Relaxed structures: Sb2Se2S

In Sb2Se2S, every Sb atom was replaced by Sc, Ga or Bi. Each began in the structure of Sb2Se2S, and the atoms and the lattice relaxed within its symmetry.

Sb2Se2S (R3m), relaxed in rev-vdW-DF2 (VASP):
{"group": "R3m", "cell": {"a": 4.011, "c": 28.11}, "sites": [["S", "3a", 0, 0, 0.6068], ["Sb", "3a", 0, 0, 0.7923], ["Sb", "3a", 0, 0, 0.99], ["Se", "3a", 0, 0, 0.1821], ["Se", "3a", 0, 0, 0.3905]]}

Sb2Se2S (R3m), relaxed in LDA (GPAW):
{"group": "R3m", "cell": {"a": 3.94, "c": 27.143}, "sites": [["S", "3a", 0, 0, 0.3955], ["Sb", "3a", 0, 0, 0.0109], ["Sb", "3a", 0, 0, 0.2067], ["Se", "3a", 0, 0, 0.6096], ["Se", "3a", 0, 0, 0.8156]]}

Sb2Se2S (R3m), relaxed in r2SCAN+rVV10 (VASP):
{"group": "R3m", "cell": {"a": 3.985, "c": 28.563}, "sites": [["S", "3a", 0, 0, 0.6096], ["Sb", "3a", 0, 0, 0.791], ["Sb", "3a", 0, 0, 0.9913], ["Se", "3a", 0, 0, 0.1793], ["Se", "3a", 0, 0, 0.3906]]}

Sb2Se2S (R3m), relaxed in vdW-DF-cx (SIESTA):
{"group": "R3m", "cell": {"a": 4.033, "c": 27.812}, "sites": [["S", "3a", 0, 0, 0.6048], ["Sb", "3a", 0, 0, 0.7933], ["Sb", "3a", 0, 0, 0.9891], ["Se", "3a", 0, 0, 0.184], ["Se", "3a", 0, 0, 0.3905]]}

Sc2Se2S (R3m), relaxed in r2SCAN+rVV10 (VASP):
{"group": "R3m", "cell": {"a": 3.823, "c": 27.641}, "sites": [["S", "3a", 0, 0, 0.3826], ["Sc", "3a", 0, 0, 0.0075], ["Sc", "3a", 0, 0, 0.2111], ["Se", "3a", 0, 0, 0.6089], ["Se", "3a", 0, 0, 0.8284]]}

Ga2Se2S (R3m), relaxed in rev-vdW-DF2 (VASP):
{"group": "R3m", "cell": {"a": 3.745, "c": 27.595}, "sites": [["Ga", "3a", 0, 0, 0.7257], ["Ga", "3a", 0, 0, 0.9159], ["S", "3a", 0, 0, 0.2077], ["Se", "3a", 0, 0, 0.4344], ["Se", "3a", 0, 0, 0.6398]]}

Ga2Se2S (started in R3m), relaxed in r2SCAN+rVV10 (VASP):
{"group": "Cm", "cell": {"a": 6.431, "b": 3.716, "c": 9.468, "beta": 103.02}, "sites": [["Ga", "2a", 0.2257, 0.5, 0.3974], ["Ga", "2a", 0.4159, 0.5, 0.9728], ["S", "2a", 0.2088, 0, 0.8506], ["Se", "2a", 0.1399, 0.5, 0.1437], ["Se", "2a", 0.4331, 0, 0.5206]]}

Ga2Se2S (R3m), relaxed in vdW-DF-cx (SIESTA):
{"group": "R3m", "cell": {"a": 3.759, "c": 27.643}, "sites": [["Ga", "3a", 0, 0, 0.051], ["Ga", "3a", 0, 0, 0.8613], ["S", "3a", 0, 0, 0.5701], ["Se", "3a", 0, 0, 0.1374], ["Se", "3a", 0, 0, 0.3418]]}

Bi2Se2S (R3m), relaxed in rev-vdW-DF2 (VASP):
{"group": "R3m", "cell": {"a": 4.128, "c": 28.435}, "sites": [["Bi", "3a", 0, 0, 0.011], ["Bi", "3a", 0, 0, 0.2066], ["S", "3a", 0, 0, 0.394], ["Se", "3a", 0, 0, 0.6095], ["Se", "3a", 0, 0, 0.8172]]}

Bi2Se2S (R3m), relaxed in LDA (GPAW):
{"group": "R3m", "cell": {"a": 4.06, "c": 27.465}, "sites": [["Bi", "3a", 0, 0, 0.012], ["Bi", "3a", 0, 0, 0.2056], ["S", "3a", 0, 0, 0.3964], ["Se", "3a", 0, 0, 0.6095], ["Se", "3a", 0, 0, 0.8148]]}

Bi2Se2S (started in R3m), relaxed in r2SCAN+rVV10 (VASP):
{"group": "Cm", "cell": {"a": 7.115, "b": 4.108, "c": 9.9, "beta": 103.85}, "sites": [["Bi", "2a", 0.0099, 0, 0.0299], ["Bi", "2a", 0.2078, 0, 0.6231], ["S", "2a", 0.3914, 0, 0.1744], ["Se", "2a", 0.1093, 0.5, 0.828], ["Se", "2a", 0.3199, 0.5, 0.4595]]}

Ga2Se2S (Cm), held on the lattice of Sb2Se2S, relaxed in rev-vdW-DF2 (VASP):
{"group": "Cm", "cell": {"a": 6.946, "b": 4.01, "c": 9.657, "beta": 103.86}, "sites": [["Ga", "2a", 0.0993, 0.5, 0.3955], ["Ga", "2a", 0.1251, 0, 0.9778], ["S", "2a", 0.2537, 0.5, 0.8625], ["Se", "2a", 0.0133, 0.5, 0.1407], ["Se", "2a", 0.4702, 0.5, 0.5086]]}

Ga2Se2S (Cm), held on the lattice of Sb2Se2S, relaxed in r2SCAN+rVV10 (VASP):
{"group": "Cm", "cell": {"a": 6.895, "b": 3.988, "c": 9.792, "beta": 103.52}, "sites": [["Ga", "2a", 0.0975, 0.5, 0.3903], ["Ga", "2a", 0.1264, 0, 0.982], ["S", "2a", 0.257, 0.5, 0.8711], ["Se", "2a", 0.0138, 0.5, 0.1427], ["Se", "2a", 0.4669, 0.5, 0.4989]]}
